Tetragonal RhNi6Cu from first principles

The starting structure is a calculated one from the Alexandria database (agm003770371).

How was it computed?
We optimised the atoms and lattice with plane-wave PBEsol in VASP, keeping the symmetry. We then ran r2SCAN (VASP) on the result. For comparison we relaxed it with the machine-learned potential PET-OMat-S.

Computing times, on virtual CPUs of a shared Intel Xeon server
Method | k-points | One run
PBEsol (VASP) | 11×11×6 | not given
r2SCAN (VASP) | 11×11×6 | not given
PET-OMat-S | n/a | under 1 s on 1 CPU
PBEsol+DMFT (w2dynamics) | 14×14×8 | 14 min on 16 CPUs
One run is the wall time to compute the 8-atom cell from scratch, at fixed geometry with those k-points, plus any analysis of its bands, orbitals and charges, which differs between methods. DMFT's k-points and times are for primitive cells, which can have fewer atoms, and one run covers its bands and all the iterations of its loop.

Bulk RhNi6Cu was computed with parallel spins. At its relaxed geometry under PBEsol, one antiparallel start ends about 25 meV per magnetic atom higher, and no other order was tried.

Where are the atoms?
The crystal is tetragonal (P4/mmm). Its primitive cell in JSON:
{"lattice_angstrom": [[3.5297, 0.0, 0.0], [0.0, 3.5297, 0.0], [0.0, 0.0, 7.031]], "species": ["Ni", "Ni", "Ni", "Ni", "Ni", "Ni", "Cu", "Rh"], "fractional": [[0.0, 0.0, 0.0], [0.0, 0.0, 0.5], [0.0, 0.5, 0.2546], [0.0, 0.5, 0.7454], [0.5, 0.0, 0.2546], [0.5, 0.0, 0.7454], [0.5, 0.5, 0.5], [0.5, 0.5, 0.0]]}

What is known of its stability?
At 0 K, PET-OMat-S finds no imaginary vibration in a supercell of 32 atoms. In PBEsol it is unstable against its elements.

What does the calculation predict?
Property | PBEsol | PET-OMat-S | r2SCAN
Formation energy (eV/atom) | 0.026 | 0.024 | n/a
Spin moment per atom (μB) | 0.52 | n/a | 0.63
Volume per atom (Å³) | 10.95 | 11.37 | n/a
Bulk modulus (GPa) | n/a | 194 | n/a

It has no band gap in PBEsol, and the states at the Fermi level are mainly Ni d. Dynamical mean-field theory (PBEsol+DMFT in w2dynamics; U = 8.5 eV and J = 0.93 eV on Ni d; U = 4.5 eV and J = 0.67 eV on Rh d) describes the paramagnet at 600 K. Such results depend on U and J. The paramagnet is a Fermi liquid. It has a mass enhancement of 1.9 and no large unscreened d moment.